Relaxed structures: Al3As2Sb

The amount of Zn in Al3As2Sb was varied, by putting it in place of one Al atom (next to 4 As) in cells of 72, 48 and 24 atoms. In each cell the atoms and the lattice relaxed.

Al3As2Sb (Pmn21), relaxed in rVV10 (VASP):
{"group": "Pmn2_1", "cell": {"a": 4.197, "b": 12.628, "c": 5.901}, "sites": [["Al", "2a", 0, 0.2643, 0.9887], ["Al", "2a", 0, 0.5801, 0.9903], ["Al", "2a", 0, 0.9035, 0.0231], ["As", "2a", 0, 0.4214, 0.248], ["As", "2a", 0, 0.737, 0.2508], ["Sb", "2a", 0, 0.0891, 0.249]]}

Al3As2Sb (Pmn21), relaxed in SCAN (VASP):
{"group": "Pmn2_1", "cell": {"a": 4.128, "b": 12.427, "c": 5.811}, "sites": [["Al", "2a", 0, 0.2646, 0.9883], ["Al", "2a", 0, 0.5799, 0.99], ["Al", "2a", 0, 0.9032, 0.0241], ["As", "2a", 0, 0.4215, 0.248], ["As", "2a", 0, 0.7365, 0.2509], ["Sb", "2a", 0, 0.0893, 0.2488]]}

Zn substituting for Al (next to 4 As) in Al3As2Sb (Pmn21), 2.78% Zn, relaxed in r2SCAN (our DFT code):
72
Lattice="0 0.0001 -11.6971 -12.2979 0 0 0 12.4509 -0.0001" pbc="T T T"
Al -8.193 3.298 -11.631
Al -4.104 3.298 -11.631
Al 0 3.307 -11.639
Al -8.201 7.217 -11.63
Al -4.097 7.217 -11.63
Al 0 7.216 -11.639
As -10.244 3.281 -10.245
As -6.149 3.28 -10.226
As -2.054 3.281 -10.245
As -10.25 7.2 -10.217
As -6.149 7.201 -10.212
As -2.048 7.2 -10.217
Sb -10.245 11.339 -10.223
Sb -6.149 11.34 -10.205
Sb -2.053 11.339 -10.223
Al -10.257 1.208 -8.941
Al -6.149 1.207 -8.922
Al -2.041 1.208 -8.941
Al -10.276 5.225 -8.706
Al -6.149 5.235 -8.699
Al -2.022 5.225 -8.706
Al -6.149 9.146 -8.693
Al -10.277 9.153 -8.7
Al -2.021 9.153 -8.7
Sb -8.207 1.113 -7.282
Sb -4.091 1.113 -7.282
Sb 0 1.113 -7.277
As -8.207 5.258 -7.297
As -4.091 5.258 -7.297
As 0 5.259 -7.305
As -8.208 9.158 -7.312
As -4.089 9.158 -7.312
As 0 9.151 -7.311
Al 0 11.218 -6.051
Al -8.21 11.233 -6.015
Al -4.088 11.233 -6.015
Al -8.207 3.316 -5.782
Al -4.091 3.316 -5.782
Al 0 3.335 -5.809
Al -8.22 7.216 -5.759
Al -4.078 7.216 -5.759
Zn 0 7.211 -5.776
As -10.255 3.295 -4.387
As -6.149 3.293 -4.392
As -2.043 3.295 -4.387
As -10.251 7.2 -4.369
As -6.149 7.202 -4.375
As -2.047 7.2 -4.369
Sb -10.262 11.331 -4.362
Sb -6.149 11.335 -4.369
Sb -2.036 11.331 -4.362
Al -10.252 1.212 -3.099
Al -6.149 1.213 -3.098
Al -2.046 1.212 -3.099
Al -6.149 5.242 -2.86
Al -10.238 5.262 -2.873
Al -2.06 5.262 -2.873
Al -10.238 9.117 -2.864
Al -6.149 9.139 -2.851
Al -2.06 9.117 -2.864
Sb -8.197 1.112 -1.455
Sb -4.101 1.112 -1.455
As 0 5.252 -1.454
As -8.194 9.173 -1.452
As -4.104 9.173 -1.452
As 0 9.164 -1.469
Sb 0 1.112 -1.45
As -8.194 5.246 -1.437
As -4.104 5.246 -1.437
Al -8.193 11.249 -0.157
Al -4.105 11.249 -0.157
Al 0 11.238 -0.165

Zn substituting for Al (next to 4 As) in Al3As2Sb (Pmn21), 2.78% Zn, relaxed in PBEsol (our DFT code):
72
Lattice="0 0.0001 -11.6708 -12.2725 0 0 0 12.4352 -0.0001" pbc="T T T"
Al -8.176 3.293 -11.606
Al -4.096 3.293 -11.606
Al 0 3.303 -11.615
Al -8.184 7.206 -11.602
Al -4.089 7.206 -11.602
Al 0 7.206 -11.611
As -10.223 3.282 -10.223
As -6.136 3.28 -10.203
As -2.05 3.282 -10.223
As -10.229 7.191 -10.194
As -6.136 7.192 -10.19
As -2.044 7.191 -10.194
Sb -10.224 11.327 -10.195
Sb -6.136 11.328 -10.177
Sb -2.049 11.327 -10.195
Al -10.236 1.209 -8.921
Al -6.136 1.208 -8.901
Al -2.036 1.209 -8.921
Al -10.256 5.22 -8.684
Al -6.136 5.231 -8.678
Al -2.017 5.22 -8.684
Al -10.258 9.142 -8.68
Al -6.136 9.135 -8.673
Al -2.015 9.142 -8.68
Sb -8.191 1.11 -7.262
Sb -4.081 1.11 -7.262
Sb 0 1.11 -7.257
As -8.191 5.253 -7.282
As -4.081 5.253 -7.282
As 0 5.264 -7.281
As -8.193 9.141 -7.296
As -4.08 9.141 -7.296
As 0 9.122 -7.285
Al -8.194 11.217 -6.002
Al -4.078 11.217 -6.002
Al 0 11.2 -6.041
Al -8.191 3.311 -5.77
Al -4.081 3.311 -5.77
Al 0 3.33 -5.799
Zn 0 7.199 -5.761
Al -8.205 7.206 -5.744
Al -4.068 7.206 -5.744
As -10.235 3.295 -4.378
As -6.136 3.293 -4.384
As -2.037 3.295 -4.378
As -10.241 7.19 -4.369
As -6.136 7.193 -4.368
As -2.031 7.19 -4.369
Sb -6.136 11.321 -4.358
Sb -10.243 11.316 -4.35
Sb -2.03 11.316 -4.35
Al -10.231 1.212 -3.095
Al -6.136 1.212 -3.095
Al -2.042 1.212 -3.095
Al -6.136 5.238 -2.853
Al -10.217 5.259 -2.865
Al -2.056 5.259 -2.865
Al -10.217 9.105 -2.86
Al -2.055 9.105 -2.86
Al -6.136 9.129 -2.847
As 0 5.247 -1.453
As 0 9.149 -1.468
As -8.178 9.157 -1.451
As -4.094 9.157 -1.451
Sb -8.18 1.109 -1.45
Sb -4.092 1.109 -1.45
Sb 0 1.109 -1.443
As -8.178 5.24 -1.436
As -4.095 5.24 -1.436
Al -8.176 11.233 -0.159
Al -4.097 11.233 -0.159
Al 0 11.222 -0.167

Zn substituting for Al (next to 4 As) in Al3As2Sb (Pmn21), 4.17% Zn, relaxed in r2SCAN (our DFT code):
48
Lattice="8.2221 0.0013 5.8387 -8.2221 0.0013 5.8387 0 -12.4318 -0.0028" pbc="T T T"
Al 0 -9.127 0.06
Al 0 -5.225 0.063
As -2.05 -5.241 1.471
As 2.05 -5.241 1.471
Sb -2.062 -1.111 1.468
Sb 2.062 -1.111 1.468
Al -2.046 -11.226 2.755
Al 2.046 -11.226 2.755
Al -2.032 -7.21 2.988
Al 2.032 -7.21 2.988
Al -2.032 -3.297 2.997
Al 2.032 -3.297 2.997
Sb -4.107 -11.32 4.386
Sb 0 -11.318 4.401
Sb 4.107 -11.32 4.386
As -4.099 -7.186 4.396
As 0 -7.181 4.38
As 4.099 -7.186 4.396
As -4.099 -3.276 4.383
As 0 -3.285 4.375
As 4.099 -3.276 4.383
Al -4.096 -1.204 5.683
Al 0 -1.226 5.66
Al 4.096 -1.204 5.683
Al -4.098 -9.131 5.902
Al 0 -9.104 5.885
Al 4.098 -9.131 5.902
Al -4.096 -5.224 5.928
Zn 0 -5.228 5.918
Al 4.096 -5.224 5.928
As -6.16 -9.154 7.283
As 6.16 -9.154 7.283
As -2.048 -9.147 7.297
As 2.048 -9.147 7.297
As -2.055 -5.24 7.31
As 2.055 -5.24 7.31
Sb -2.044 -1.116 7.32
Sb 2.044 -1.116 7.32
Al -2.055 -11.225 8.595
Al 2.055 -11.225 8.595
Al -2.073 -7.178 8.815
Al 2.073 -7.178 8.815
Al -2.073 -3.323 8.823
Al 2.073 -3.323 8.823
Sb 0 -11.319 10.232
As 0 -7.183 10.219
As 0 -3.279 10.204
Al 0 -1.211 11.518

Zn substituting for Al (next to 4 As) in Al3As2Sb (Pmn21), 4.17% Zn, relaxed in PBEsol (our DFT code):
48
Lattice="8.2063 0.0006 5.8236 -8.2063 0.0006 5.8236 0 -12.4142 -0.0014" pbc="T T T"
Al 0 -9.113 0.06
Al 0 -5.218 0.064
As -2.047 -5.235 1.467
As 2.047 -5.235 1.467
Sb -2.059 -1.11 1.468
Sb 2.059 -1.11 1.468
Al -2.041 -11.209 2.747
Al 2.041 -11.209 2.747
Al -2.027 -7.199 2.984
Al 2.027 -7.199 2.984
Al -2.026 -3.291 2.99
Al 2.026 -3.291 2.99
Sb -4.099 -11.305 4.378
Sb 0 -11.304 4.395
Sb 4.099 -11.305 4.378
As -4.091 -7.173 4.383
As 0 -7.158 4.378
As 4.091 -7.173 4.383
As -4.09 -3.277 4.371
As 0 -3.298 4.374
As 4.09 -3.277 4.371
Al 0 -1.227 5.641
Al -4.087 -1.204 5.667
Al 4.087 -1.204 5.667
Al -4.09 -9.119 5.886
Al 0 -9.092 5.868
Al 4.09 -9.119 5.886
Al -4.087 -5.218 5.917
Zn 0 -5.223 5.906
Al 4.087 -5.218 5.917
As -6.148 -9.137 7.264
As -2.043 -9.131 7.279
As 2.043 -9.131 7.279
As 6.148 -9.137 7.264
As -2.04 -5.235 7.282
As 2.04 -5.235 7.282
Sb -2.038 -1.115 7.304
Sb 2.038 -1.115 7.304
Al -2.05 -11.21 8.573
Al 2.05 -11.21 8.573
Al -2.07 -7.166 8.794
Al 2.07 -7.166 8.794
Al -2.07 -3.32 8.798
Al 2.07 -3.32 8.798
Sb 0 -11.305 10.211
As 0 -7.173 10.19
As 0 -3.278 10.175
Al 0 -1.212 11.488

Zn substituting for Al (next to 4 As) in Al3As2Sb (Pmn21), 8.33% Zn, relaxed in r2SCAN (our DFT code):
24
Lattice="4.0525 0.0013 5.9029 -4.0525 0.0013 5.9029 0 -12.4536 -0.0027" pbc="T T T"
Al 0 -9.123 0.062
Al 0 -5.241 0.096
Al -1.999 -7.198 3.016
Al 1.999 -7.198 3.016
Al -1.998 -3.339 3.028
Al 1.998 -3.339 3.028
As 0 -3.295 4.445
Sb 0 -11.33 4.452
As 0 -7.197 4.451
Al 0 -1.225 5.684
Al 0 -9.113 5.946
Zn 0 -5.243 5.972
As -2.019 -9.153 7.372
As 2.019 -9.153 7.372
As -2.021 -5.252 7.412
As 2.021 -5.252 7.412
Sb -2.015 -1.12 7.41
Sb 2.015 -1.12 7.41
Al -2.028 -11.232 8.654
Al 2.028 -11.232 8.654
As 0 -7.189 10.346
As 0 -3.302 10.33
Sb 0 -11.335 10.358
Al 0 -1.227 11.615

Zn substituting for Al (next to 4 As) in Al3As2Sb (Pmn21), 8.33% Zn, relaxed in PBEsol (our DFT code):
24
Lattice="4.0487 -0.0001 5.8772 -4.0487 -0.0001 5.8772 0 -12.4363 0.0003" pbc="T T T"
Al 0 -9.112 0.061
Al 0 -5.234 0.104
Al -1.997 -7.184 3.005
Al 1.997 -7.184 3.005
Al -1.996 -3.334 3.014
Al 1.996 -3.334 3.014
Sb 0 -11.318 4.436
As 0 -7.174 4.439
As 0 -3.308 4.434
Al 0 -1.227 5.659
Al 0 -9.104 5.919
Zn 0 -5.238 5.951
As -2.017 -9.138 7.342
As 2.017 -9.138 7.342
As -2.008 -5.247 7.369
As 2.008 -5.247 7.369
Sb -2.011 -1.122 7.38
Sb 2.011 -1.122 7.38
Al -2.025 -11.22 8.619
Al 2.025 -11.22 8.619
Sb 0 -11.324 10.319
As 0 -7.178 10.3
As 0 -3.305 10.285
Al 0 -1.229 11.568

Zn substituting for Al (next to 4 As) in Al3As2Sb (Pmn21), 8.33% Zn, relaxed in rVV10 (VASP):
24
Lattice="4.131 -0.0001 5.9715 -4.131 -0.0001 5.9715 0 -12.6422 0.0003" pbc="T T T"
Al 0 -9.27 0.063
Al 0 -5.317 0.098
Al -2.039 -7.314 3.053
Al 2.039 -7.314 3.053
Al -2.038 -3.378 3.063
Al 2.038 -3.378 3.063
Sb 0 -11.505 4.498
As 0 -7.309 4.506
As 0 -3.338 4.497
Al 0 -1.236 5.76
Al 0 -9.264 6.015
Zn 0 -5.318 6.044
As -2.058 -9.3 7.457
As 2.058 -9.3 7.457
As -2.063 -5.333 7.502
As 2.063 -5.333 7.502
Sb -2.052 -1.138 7.488
Sb 2.052 -1.138 7.488
Al -2.066 -11.41 8.765
Al 2.066 -11.41 8.765
As 0 -3.35 10.45
Sb 0 -11.513 10.475
As 0 -7.301 10.467
Al 0 -1.243 11.763
